Relaxed structures: Cd4HgZn3Se8

One point defect at a time was put into Cd4HgZn3Se8: Cd-on-Zn antisite (site 1 of 3); Cd vacancy (site 1 of 4). The perfect cell has 32 atoms. Its lattice was held, and the atoms relaxed.

A neutral Cd-on-Zn antisite (site 1 of 3) in Cd4HgZn3Se8 (Cm), 32-atom cell, relaxed in r2SCAN:
32
Lattice="0 -8.3977 0 -1.8718 4.1989 7.0456 -12.4848 2.0994 -7.082" pbc="T T T"
Se -12.164 -4.21 -5.749
Se -12.141 0.011 -5.739
Cd -9.621 -4.211 -5.074
Cd -9.584 0.01 -5.055
Zn -13.107 -2.095 -4.731
Se -8.986 -2.112 -3.637
Se -8.943 2.111 -3.631
Hg -6.377 -6.249 -2.992
Hg -6.434 -2.145 -2.988
Se -13.082 -2.097 -2.201
Se -13.032 2.096 -2.201
Cd -10.528 -2.088 -1.514
Cd -10.481 2.087 -1.513
Se -6.106 -2.099 -0.366
Se -6.11 2.1 -0.363
Se -9.859 -0.006 -0.073
Se -9.889 4.204 -0.101
Cd -3.571 -6.306 0.307
Cd -3.567 -2.09 0.301
Cd -7.349 -4.196 0.561
Cd -7.316 -0.002 0.608
Se -2.973 -4.197 1.73
Se -3.06 -0.001 1.829
Zn -0.667 -0.005 2.362
Se -6.841 0.016 3.194
Se -7.036 4.188 3.151
Cd -4.506 -4.203 3.847
Zn -4.461 0.002 3.849
Se -3.954 -1.998 5.179
Se -3.939 1.997 5.183
Zn -1.596 -2.08 5.845
Zn -1.581 2.08 5.855

A neutral Cd-on-Zn antisite (site 1 of 3) in Cd4HgZn3Se8 (Cm), 32-atom cell, relaxed in PBEsol:
32
Lattice="0 -8.3404 0 -1.8568 4.1702 6.9931 -12.381 2.0851 -7.0282" pbc="T T T"
Se -12.063 -4.181 -5.705
Se -12.038 0.011 -5.694
Cd -9.539 -4.182 -5.035
Cd -9.502 0.01 -5.016
Zn -12.989 -2.081 -4.692
Se -8.909 -2.098 -3.611
Se -8.867 2.097 -3.605
Hg -6.323 -6.211 -2.965
Hg -6.377 -2.126 -2.964
Se -12.972 -2.082 -2.183
Se -12.924 2.082 -2.183
Cd -10.438 -2.075 -1.504
Cd -10.393 2.074 -1.503
Se -6.058 -2.084 -0.363
Se -6.062 2.084 -0.358
Se -9.78 -0.006 -0.076
Se -9.807 4.175 -0.102
Cd -3.543 -6.264 0.306
Cd -3.539 -2.076 0.3
Cd -7.288 -4.166 0.557
Cd -7.259 -0.003 0.604
Se -2.949 -4.168 1.716
Se -3.037 -0.001 1.812
Zn -0.655 -0.005 2.345
Se -6.979 4.16 3.127
Se -6.797 0.014 3.169
Cd -4.468 -4.174 3.818
Zn -4.432 0.003 3.819
Se -3.926 -1.987 5.141
Se -3.91 1.986 5.146
Zn -1.578 -2.067 5.804
Zn -1.563 2.067 5.814

A neutral Cd vacancy (site 1 of 4) in Cd4HgZn3Se8 (Cm), 32-atom cell, relaxed in r2SCAN:
31
Lattice="0 -8.3977 0 -1.8718 4.1989 7.0456 -12.4848 2.0994 -7.082" pbc="T T T"
Se -12.181 0.002 -5.763
Se -12.209 -4.198 -5.747
Cd -9.638 -4.223 -5.069
Cd -9.625 0.025 -5.078
Se -8.924 -2.098 -3.648
Se -8.872 2.099 -3.629
Hg -6.228 -6.299 -2.967
Hg -6.423 -2.102 -2.743
Se -13.096 -2.094 -2.21
Se -13.064 2.095 -2.199
Cd -10.535 -2.095 -1.55
Cd -10.483 2.096 -1.539
Se -6.109 2.097 -0.329
Se -5.757 -2.099 -0.242
Se -9.851 -0.013 -0.084
Se -9.845 4.214 -0.096
Cd -3.528 -6.301 0.398
Cd -7.272 -4.082 0.544
Cd -7.277 -0.119 0.545
Se -3.13 -4.071 1.759
Se -3.124 -0.127 1.768
Zn -0.78 -4.182 2.337
Zn -0.776 -0.013 2.348
Se -6.873 0.056 3.178
Se -6.872 4.141 3.178
Zn -4.442 -4.239 3.818
Zn -4.444 0.038 3.82
Se -4.038 -2.099 5.116
Se -4.042 2.097 5.121
Zn -1.671 -2.093 5.822
Zn -1.706 2.094 5.796

A neutral Cd vacancy (site 1 of 4) in Cd4HgZn3Se8 (Cm), 32-atom cell, relaxed in PBEsol:
31
Lattice="0 -8.3404 0 -1.8568 4.1702 6.9931 -12.381 2.0851 -7.0282" pbc="T T T"
Se -12.11 -4.169 -5.702
Se -12.075 0.001 -5.72
Cd -9.558 -4.19 -5.027
Cd -9.54 0.02 -5.036
Se -8.841 -2.085 -3.612
Se -8.797 2.085 -3.6
Hg -6.183 -6.255 -2.935
Hg -6.347 -2.087 -2.724
Se -12.995 -2.082 -2.198
Se -12.959 2.083 -2.185
Cd -10.454 -2.082 -1.54
Cd -10.399 2.081 -1.525
Se -6.056 2.083 -0.317
Se -5.672 -2.083 -0.229
Se -9.768 -0.017 -0.083
Se -9.759 4.187 -0.095
Cd -3.492 -6.258 0.412
Cd -7.205 -4.043 0.537
Cd -7.212 -0.129 0.538
Se -3.121 -4.013 1.72
Se -3.112 -0.156 1.73
Zn -0.782 -4.152 2.312
Zn -0.775 -0.015 2.324
Se -6.819 0.053 3.154
Se -6.819 4.117 3.154
Zn -4.395 -4.219 3.787
Zn -4.398 0.047 3.789
Se -4.016 -2.084 5.079
Se -4.038 2.083 5.111
Zn -1.659 -2.078 5.779
Zn -1.701 2.079 5.752
